Relaxed structures: ZrHf2SSe5

A uniaxial stress strained ZrHf2SSe5 along [0001]. Positive strain is tensile. The atoms and the rest of the lattice relaxed, so that the only stress is the imposed one.

ZrHf2SSe5 (P3m1), relaxed in r2SCAN+rVV10:
{"group": "P3m1", "cell": {"a": 3.744, "c": 18.434}, "sites": [["Hf", "1b", "1/3", "2/3", 0.3362], ["Hf", "1b", "1/3", "2/3", 0.6606], ["S", "1a", 0, 0, 0.5867], ["Se", "1a", 0, 0, 0.2515], ["Se", "1a", 0, 0, 0.913], ["Se", "1c", "2/3", "1/3", 0.0853], ["Se", "1c", "2/3", "1/3", 0.421], ["Se", "1c", "2/3", "1/3", 0.7466], ["Zr", "1b", "1/3", "2/3", 0.9991]]}

ZrHf2SSe5 (P3m1), relaxed in rVV10:
{"group": "P3m1", "cell": {"a": 3.783, "c": 18.406}, "sites": [["Hf", "1b", "1/3", "2/3", 0.3364], ["Hf", "1b", "1/3", "2/3", 0.6601], ["S", "1a", 0, 0, 0.5855], ["Se", "1a", 0, 0, 0.2499], ["Se", "1a", 0, 0, 0.9113], ["Se", "1c", "2/3", "1/3", 0.0867], ["Se", "1c", "2/3", "1/3", 0.4229], ["Se", "1c", "2/3", "1/3", 0.7481], ["Zr", "1b", "1/3", "2/3", 0.999]]}

ZrHf2SSe5 (P3m1), -0.5% uniaxial strain along [0001], relaxed in r2SCAN+rVV10:
{"group": "P3m1", "cell": {"a": 3.745, "c": 18.342}, "sites": [["Hf", "1b", "1/3", "2/3", 0.3363], ["Hf", "1b", "1/3", "2/3", 0.6605], ["S", "1a", 0, 0, 0.5864], ["Se", "1a", 0, 0, 0.2512], ["Se", "1a", 0, 0, 0.9126], ["Se", "1c", "2/3", "1/3", 0.0856], ["Se", "1c", "2/3", "1/3", 0.4213], ["Se", "1c", "2/3", "1/3", 0.7469], ["Zr", "1b", "1/3", "2/3", 0.9991]]}

ZrHf2SSe5 (P3m1), -0.5% uniaxial strain along [0001], relaxed in rVV10:
{"group": "P3m1", "cell": {"a": 3.785, "c": 18.311}, "sites": [["Hf", "1b", "1/3", "2/3", 0.3365], ["Hf", "1b", "1/3", "2/3", 0.66], ["S", "1a", 0, 0, 0.5852], ["Se", "1a", 0, 0, 0.2496], ["Se", "1a", 0, 0, 0.911], ["Se", "1c", "2/3", "1/3", 0.0871], ["Se", "1c", "2/3", "1/3", 0.4233], ["Se", "1c", "2/3", "1/3", 0.7484], ["Zr", "1b", "1/3", "2/3", 0.999]]}

ZrHf2SSe5 (P3m1), +0.5% uniaxial strain along [0001], relaxed in r2SCAN+rVV10:
{"group": "P3m1", "cell": {"a": 3.743, "c": 18.526}, "sites": [["Hf", "1b", "1/3", "2/3", 0.3362], ["Hf", "1b", "1/3", "2/3", 0.6606], ["S", "1a", 0, 0, 0.5871], ["Se", "1a", 0, 0, 0.2518], ["Se", "1a", 0, 0, 0.9134], ["Se", "1c", "2/3", "1/3", 0.0849], ["Se", "1c", "2/3", "1/3", 0.4206], ["Se", "1c", "2/3", "1/3", 0.7462], ["Zr", "1b", "1/3", "2/3", 0.9991]]}

ZrHf2SSe5 (P3m1), +0.5% uniaxial strain along [0001], relaxed in rVV10:
{"group": "P3m1", "cell": {"a": 3.781, "c": 18.495}, "sites": [["Hf", "1b", "1/3", "2/3", 0.3364], ["Hf", "1b", "1/3", "2/3", 0.6601], ["S", "1a", 0, 0, 0.5858], ["Se", "1a", 0, 0, 0.2502], ["Se", "1a", 0, 0, 0.9117], ["Se", "1c", "2/3", "1/3", 0.0865], ["Se", "1c", "2/3", "1/3", 0.4225], ["Se", "1c", "2/3", "1/3", 0.7477], ["Zr", "1b", "1/3", "2/3", 0.9991]]}

ZrHf2SSe5 (P3m1), +1% uniaxial strain along [0001], relaxed in r2SCAN+rVV10:
{"group": "P3m1", "cell": {"a": 3.742, "c": 18.618}, "sites": [["Hf", "1b", "1/3", "2/3", 0.3362], ["Hf", "1b", "1/3", "2/3", 0.6607], ["S", "1a", 0, 0, 0.5874], ["Se", "1a", 0, 0, 0.2521], ["Se", "1a", 0, 0, 0.9137], ["Se", "1c", "2/3", "1/3", 0.0846], ["Se", "1c", "2/3", "1/3", 0.4202], ["Se", "1c", "2/3", "1/3", 0.7459], ["Zr", "1b", "1/3", "2/3", 0.9991]]}

ZrHf2SSe5 (P3m1), +1% uniaxial strain along [0001], relaxed in rVV10:
{"group": "P3m1", "cell": {"a": 3.78, "c": 18.587}, "sites": [["Hf", "1b", "1/3", "2/3", 0.3363], ["Hf", "1b", "1/3", "2/3", 0.6602], ["S", "1a", 0, 0, 0.5861], ["Se", "1a", 0, 0, 0.2505], ["Se", "1a", 0, 0, 0.9121], ["Se", "1c", "2/3", "1/3", 0.0861], ["Se", "1c", "2/3", "1/3", 0.4222], ["Se", "1c", "2/3", "1/3", 0.7474], ["Zr", "1b", "1/3", "2/3", 0.9991]]}

ZrHf2SSe5 (P3m1), +1% uniaxial strain along [0001], other dimensions held, relaxed in r2SCAN+rVV10:
{"group": "P3m1", "cell": {"a": 3.744, "c": 18.618}, "sites": [["Hf", "1b", "1/3", "2/3", 0.3362], ["Hf", "1b", "1/3", "2/3", 0.6607], ["S", "1a", 0, 0, 0.5875], ["Se", "1a", 0, 0, 0.2522], ["Se", "1a", 0, 0, 0.9138], ["Se", "1c", "2/3", "1/3", 0.0845], ["Se", "1c", "2/3", "1/3", 0.4202], ["Se", "1c", "2/3", "1/3", 0.7459], ["Zr", "1b", "1/3", "2/3", 0.9991]]}

ZrHf2SSe5 (P3m1), +1% uniaxial strain along [0001], other dimensions held, relaxed in rVV10:
{"group": "P3m1", "cell": {"a": 3.783, "c": 18.587}, "sites": [["Hf", "1b", "1/3", "2/3", 0.3363], ["Hf", "1b", "1/3", "2/3", 0.6602], ["S", "1a", 0, 0, 0.5862], ["Se", "1a", 0, 0, 0.2505], ["Se", "1a", 0, 0, 0.9121], ["Se", "1c", "2/3", "1/3", 0.0861], ["Se", "1c", "2/3", "1/3", 0.4221], ["Se", "1c", "2/3", "1/3", 0.7474], ["Zr", "1b", "1/3", "2/3", 0.9991]]}
